Relaxed structures: MgTaIrZn

In MgTaIrZn, one Ir atom in 8 was replaced by Cu or Ru. All runs used one cell of 32 atoms, in which the atoms and the lattice relaxed.

MgTaIrZn (F-43m), relaxed in MS0 (VASP):
{"group": "F-43m", "cell": {"a": 6.253}, "sites": [["Ir", "4d", 0.25, 0.25, 0.75], ["Mg", "4a", 0, 0, 0], ["Ta", "4b", 0, 0, 0.5], ["Zn", "4c", 0.25, 0.25, 0.25]]}

MgTaIrZn (F-43m), relaxed in HSE06 (our DFT code):
{"group": "F-43m", "cell": {"a": 6.285}, "sites": [["Ir", "4d", 0.25, 0.25, 0.75], ["Mg", "4a", 0, 0, 0], ["Ta", "4b", 0, 0, 0.5], ["Zn", "4c", 0.25, 0.25, 0.25]]}

Cu substituting for Ir in MgTaIrZn (F-43m), 1 in 8, relaxed in r2SCAN (our DFT code):
{"group": "F-43m", "cell": {"a": 12.571}, "sites": [["Cu", "4d", 0.25, 0.25, 0.75], ["Ir", "4c", 0.25, 0.25, 0.25], ["Ir", "24f", 0, 0, 0.251], ["Mg", "16e", 0.125, 0.125, 0.125], ["Mg", "16e", 0.127, 0.127, 0.627], ["Ta", "16e", 0.1247, 0.1247, 0.3753], ["Ta", "16e", 0.1251, 0.1251, 0.8749], ["Zn", "4a", 0, 0, 0], ["Zn", "4b", 0, 0, 0.5], ["Zn", "24g", 0.0013, 0.25, 0.25]]}

Cu substituting for Ir in MgTaIrZn (F-43m), 1 in 8, relaxed in PBEsol (our DFT code):
{"group": "F-43m", "cell": {"a": 12.524}, "sites": [["Cu", "4d", 0.25, 0.25, 0.75], ["Ir", "4c", 0.25, 0.25, 0.25], ["Ir", "24f", 0, 0, 0.2511], ["Mg", "16e", 0.1249, 0.1249, 0.1249], ["Mg", "16e", 0.127, 0.127, 0.627], ["Ta", "16e", 0.1247, 0.1247, 0.3753], ["Ta", "16e", 0.1252, 0.1252, 0.8748], ["Zn", "4a", 0, 0, 0], ["Zn", "4b", 0, 0, 0.5], ["Zn", "24g", 0.0016, 0.25, 0.25]]}

Cu substituting for Ir in MgTaIrZn (F-43m), 1 in 8, relaxed in r2SCAN+SOC (our DFT code):
{"group": "F-43m", "cell": {"a": 12.569}, "sites": [["Cu", "4d", 0.25, 0.25, 0.75], ["Ir", "4c", 0.25, 0.25, 0.25], ["Ir", "24f", 0, 0, 0.2508], ["Mg", "16e", 0.125, 0.125, 0.125], ["Mg", "16e", 0.1269, 0.1269, 0.6269], ["Ta", "16e", 0.1247, 0.1247, 0.3753], ["Ta", "16e", 0.125, 0.125, 0.875], ["Zn", "4a", 0, 0, 0], ["Zn", "4b", 0, 0, 0.5], ["Zn", "24g", 0.0012, 0.25, 0.25]]}

Ru substituting for Ir in MgTaIrZn (F-43m), 1 in 8, relaxed in r2SCAN (our DFT code):
{"group": "F-43m", "cell": {"a": 12.57}, "sites": [["Ir", "4c", 0.25, 0.25, 0.25], ["Ir", "24f", 0, 0, 0.2503], ["Mg", "16e", 0.1252, 0.1252, 0.6252], ["Mg", "16e", 0.1253, 0.1253, 0.1253], ["Ru", "4d", 0.25, 0.25, 0.75], ["Ta", "16e", 0.1248, 0.1248, 0.8752], ["Ta", "16e", 0.1253, 0.1253, 0.3747], ["Zn", "4a", 0, 0, 0], ["Zn", "4b", 0, 0, 0.5], ["Zn", "24g", 0.0031, 0.25, 0.75]]}

Ru substituting for Ir in MgTaIrZn (F-43m), 1 in 8, relaxed in PBEsol (our DFT code):
{"group": "F-43m", "cell": {"a": 12.522}, "sites": [["Ir", "4c", 0.25, 0.25, 0.25], ["Ir", "24f", 0, 0, 0.2503], ["Mg", "16e", 0.1252, 0.1252, 0.6252], ["Mg", "16e", 0.1253, 0.1253, 0.1253], ["Ru", "4d", 0.25, 0.25, 0.75], ["Ta", "16e", 0.1249, 0.1249, 0.8751], ["Ta", "16e", 0.1252, 0.1252, 0.3748], ["Zn", "4a", 0, 0, 0], ["Zn", "4b", 0, 0, 0.5], ["Zn", "24g", 0.0028, 0.25, 0.75]]}

Ru substituting for Ir in MgTaIrZn (F-43m), 1 in 8, relaxed in r2SCAN+SOC (our DFT code):
{"group": "F-43m", "cell": {"a": 12.568}, "sites": [["Ir", "4c", 0.25, 0.25, 0.25], ["Ir", "24f", 0, 0, 0.2503], ["Mg", "16e", 0.1252, 0.1252, 0.6252], ["Mg", "16e", 0.1253, 0.1253, 0.1253], ["Ru", "4d", 0.25, 0.25, 0.75], ["Ta", "16e", 0.1248, 0.1248, 0.8752], ["Ta", "16e", 0.1253, 0.1253, 0.3747], ["Zn", "4a", 0, 0, 0], ["Zn", "4b", 0, 0, 0.5], ["Zn", "24g", 0.0031, 0.25, 0.75]]}
